Relaxed structures: Ca2LaPt2PdSn3

In Ca2LaPt2PdSn3, every Sn atom was replaced by Ga, Ge, Cd or Pb. Each began in the structure of Ca2LaPt2PdSn3, and the atoms and the lattice relaxed within its symmetry.

Ca2LaPt2PdSn3 (Amm2), relaxed in optPBE-vdW (VASP) (doubtful: the result may have an error that comes from the set-up or the analysis):
{"group": "Amm2", "cell": {"a": 4.231, "b": 13.036, "c": 7.637}, "sites": [["Ca", "4d", 0, 0.2049, 0.0004], ["La", "2a", 0, 0, 0.3779], ["Pd", "2a", 0, 0, 0.7961], ["Pt", "4e", 0.5, 0.165, 0.3008], ["Sn", "2b", 0.5, 0, 0.0413], ["Sn", "4e", 0.5, 0.1297, 0.6729]]}

Ca2LaPt2PdSn3 (Amm2), relaxed in r2SCAN (our DFT code) (doubtful: the result may have an error that comes from the set-up or the analysis):
{"group": "Amm2", "cell": {"a": 4.209, "b": 12.874, "c": 7.555}, "sites": [["Ca", "4d", 0, 0.2054, 0.0006], ["La", "2a", 0, 0, 0.3761], ["Pd", "2a", 0, 0, 0.7958], ["Pt", "4e", 0.5, 0.1645, 0.3017], ["Sn", "2b", 0.5, 0, 0.0395], ["Sn", "4e", 0.5, 0.1298, 0.6736]]}

Ca2LaPt2PdSn3 (Amm2), relaxed in HSE06 (our DFT code) (doubtful: the result may have an error that comes from the set-up or the analysis):
{"group": "Amm2", "cell": {"a": 4.205, "b": 12.863, "c": 7.556}, "sites": [["Ca", "4d", 0, 0.2054, 0.0007], ["La", "2a", 0, 0, 0.376], ["Pd", "2a", 0, 0, 0.797], ["Pt", "4e", 0.5, 0.165, 0.3013], ["Sn", "2b", 0.5, 0, 0.0408], ["Sn", "4e", 0.5, 0.1289, 0.6728]]}

Ca2LaPt2PdGa3 (Amm2), relaxed in optPBE-vdW (VASP) (doubtful: it relaxed to a cell whose proportions differ from the given one's by over 8%):
{"group": "Amm2", "cell": {"a": 3.996, "b": 12.91, "c": 7.408}, "sites": [["Ca", "4d", 0, 0.2028, 0.998], ["Ga", "2b", 0.5, 0, 0.9665], ["Ga", "4e", 0.5, 0.131, 0.3244], ["La", "2a", 0, 0, 0.6204], ["Pd", "2a", 0, 0, 0.2043], ["Pt", "4e", 0.5, 0.1681, 0.7004]]}

Ca2LaPt2PdGa3 (Amm2), relaxed in HSE06 (our DFT code) (doubtful: the result may have an error that comes from the set-up or the analysis):
{"group": "Amm2", "cell": {"a": 4.158, "b": 12.53, "c": 7.14}, "sites": [["Ca", "4d", 0, 0.2051, 0.9969], ["Ga", "2b", 0.5, 0, 0.9716], ["Ga", "4e", 0.5, 0.1243, 0.3219], ["La", "2a", 0, 0, 0.6254], ["Pd", "2a", 0, 0, 0.2007], ["Pt", "4e", 0.5, 0.1693, 0.7006]]}

Ca2LaPt2PdGe3 (Amm2), relaxed in optPBE-vdW (VASP) (doubtful: the result may have an error that comes from the set-up or the analysis):
{"group": "Amm2", "cell": {"a": 4.111, "b": 12.635, "c": 7.254}, "sites": [["Ca", "4d", 0, 0.2042, 0.9988], ["Ge", "2b", 0.5, 0, 0.9666], ["Ge", "4e", 0.5, 0.1276, 0.325], ["La", "2a", 0, 0, 0.6244], ["Pd", "2a", 0, 0, 0.2014], ["Pt", "4e", 0.5, 0.1699, 0.6982]]}

Ca2LaPt2PdGe3 (Amm2), relaxed in r2SCAN (our DFT code) (doubtful: the result may have an error that comes from the set-up or the analysis):
{"group": "Amm2", "cell": {"a": 4.077, "b": 12.481, "c": 7.169}, "sites": [["Ca", "4d", 0, 0.2042, 0.998], ["Ge", "2b", 0.5, 0, 0.9707], ["Ge", "4e", 0.5, 0.1287, 0.3243], ["La", "2a", 0, 0, 0.6269], ["Pd", "2a", 0, 0, 0.2035], ["Pt", "4e", 0.5, 0.1697, 0.6955]]}

Ca2LaPt2PdGe3 (Amm2), relaxed in HSE06 (our DFT code) (doubtful: the result may have an error that comes from the set-up or the analysis):
{"group": "Amm2", "cell": {"a": 4.081, "b": 12.453, "c": 7.168}, "sites": [["Ca", "4d", 0, 0.2048, 0.9981], ["Ge", "2b", 0.5, 0, 0.9681], ["Ge", "4e", 0.5, 0.1271, 0.3248], ["La", "2a", 0, 0, 0.6266], ["Pd", "2a", 0, 0, 0.2015], ["Pt", "4e", 0.5, 0.1698, 0.6972]]}

Ca2LaPt2PdCd3 (Amm2), relaxed in optPBE-vdW (VASP) (doubtful: the result may have an error that comes from the set-up or the analysis):
{"group": "Amm2", "cell": {"a": 4.146, "b": 13.17, "c": 7.728}, "sites": [["Ca", "4d", 0, 0.2044, 0.001], ["Cd", "2b", 0.5, 0, 0.0361], ["Cd", "4e", 0.5, 0.1306, 0.6758], ["La", "2a", 0, 0, 0.3838], ["Pd", "2a", 0, 0, 0.7905], ["Pt", "4e", 0.5, 0.1622, 0.2997]]}

Ca2LaPt2PdCd3 (Amm2), relaxed in r2SCAN (our DFT code) (doubtful: the result may have an error that comes from the set-up or the analysis):
{"group": "Amm2", "cell": {"a": 4.141, "b": 12.96, "c": 7.617}, "sites": [["Ca", "4d", 0, 0.2054, 0.0018], ["Cd", "2b", 0.5, 0, 0.0328], ["Cd", "4e", 0.5, 0.1295, 0.6775], ["La", "2a", 0, 0, 0.3821], ["Pd", "2a", 0, 0, 0.7904], ["Pt", "4e", 0.5, 0.162, 0.2998]]}

Ca2LaPt2PdCd3 (Amm2), relaxed in HSE06 (our DFT code) (doubtful: the result may have an error that comes from the set-up or the analysis):
{"group": "Amm2", "cell": {"a": 4.168, "b": 13.022, "c": 7.646}, "sites": [["Ca", "4d", 0, 0.2052, 0.0017], ["Cd", "2b", 0.5, 0, 0.0339], ["Cd", "4e", 0.5, 0.1294, 0.6768], ["La", "2a", 0, 0, 0.3835], ["Pd", "2a", 0, 0, 0.7902], ["Pt", "4e", 0.5, 0.1612, 0.2994]]}

Ca2LaPt2PdPb3 (Amm2), relaxed in optPBE-vdW (VASP) (doubtful: the result may have an error that comes from the set-up or the analysis):
{"group": "Amm2", "cell": {"a": 4.102, "b": 13.548, "c": 8.006}, "sites": [["Ca", "4d", 0, 0.203, 0.9989], ["La", "2a", 0, 0, 0.3818], ["Pb", "2b", 0.5, 0, 0.0454], ["Pb", "4e", 0.5, 0.1342, 0.6704], ["Pd", "2a", 0, 0, 0.7915], ["Pt", "4e", 0.5, 0.1623, 0.303]]}

Ca2LaPt2PdPb3 (Amm2), relaxed in r2SCAN (our DFT code) (doubtful: the result may have an error that comes from the set-up or the analysis):
{"group": "Amm2", "cell": {"a": 4.087, "b": 13.348, "c": 7.895}, "sites": [["Ca", "4d", 0, 0.2032, 0.9989], ["La", "2a", 0, 0, 0.3804], ["Pb", "2b", 0.5, 0, 0.045], ["Pb", "4e", 0.5, 0.1346, 0.6705], ["Pd", "2a", 0, 0, 0.7916], ["Pt", "4e", 0.5, 0.1622, 0.3038]]}

Ca2LaPt2PdPb3 (Amm2), relaxed in HSE06 (our DFT code) (doubtful: the result may have an error that comes from the set-up or the analysis):
{"group": "Amm2", "cell": {"a": 4.09, "b": 13.342, "c": 7.879}, "sites": [["Ca", "4d", 0, 0.203, 0.9989], ["La", "2a", 0, 0, 0.3806], ["Pb", "2b", 0.5, 0, 0.0463], ["Pb", "4e", 0.5, 0.1337, 0.6697], ["Pd", "2a", 0, 0, 0.7932], ["Pt", "4e", 0.5, 0.1629, 0.303]]}

Ca2LaPt2PdGe3 (Amm2), held on the lattice of Ca2LaPt2PdSn3, relaxed in PBEsol (our DFT code) (doubtful: the result may have an error that comes from the set-up or the analysis):
{"group": "Amm2", "cell": {"a": 4.174, "b": 12.741, "c": 7.486}, "sites": [["Ca", "4d", 0, 0.2045, 0.0029], ["Ge", "2b", 0.5, 0, 0.0231], ["Ge", "4e", 0.5, 0.1251, 0.6749], ["La", "2a", 0, 0, 0.3706], ["Pd", "2a", 0, 0, 0.7921], ["Pt", "4e", 0.5, 0.1669, 0.3109]]}

Ca2LaPt2PdGe3 (Amm2), held on the lattice of Ca2LaPt2PdSn3, relaxed in optPBE-vdW (VASP) (doubtful: the result may have an error that comes from the set-up or the analysis):
{"group": "Amm2", "cell": {"a": 4.231, "b": 13.036, "c": 7.637}, "sites": [["Ca", "4d", 0, 0.2024, 0.003], ["Ge", "2b", 0.5, 0, 0.018], ["Ge", "4e", 0.5, 0.1272, 0.6743], ["La", "2a", 0, 0, 0.3734], ["Pd", "2a", 0, 0, 0.7901], ["Pt", "4e", 0.5, 0.1696, 0.3136]]}

Ca2LaPt2PdGe3 (Amm2), held on the lattice of Ca2LaPt2PdSn3, relaxed in r2SCAN (our DFT code) (doubtful: the result may have an error that comes from the set-up or the analysis):
{"group": "Amm2", "cell": {"a": 4.209, "b": 12.874, "c": 7.555}, "sites": [["Ca", "4d", 0, 0.1997, 0.007], ["Ge", "2b", 0.5, 0, 0.9889], ["Ge", "4e", 0.5, 0.1329, 0.6752], ["La", "2a", 0, 0, 0.3715], ["Pd", "2a", 0, 0, 0.78], ["Pt", "4e", 0.5, 0.1746, 0.3293]]}

Ca2LaPt2PdGe3 (Amm2), held on the lattice of Ca2LaPt2PdSn3, relaxed in HSE06 (our DFT code) (doubtful: the result may have an error that comes from the set-up or the analysis):
{"group": "Amm2", "cell": {"a": 4.204, "b": 12.864, "c": 7.556}, "sites": [["Ca", "4d", 0, 0.2016, 0.0057], ["Ge", "2b", 0.5, 0, 0.0018], ["Ge", "4e", 0.5, 0.1287, 0.6742], ["La", "2a", 0, 0, 0.3702], ["Pd", "2a", 0, 0, 0.7857], ["Pt", "4e", 0.5, 0.1729, 0.323]]}
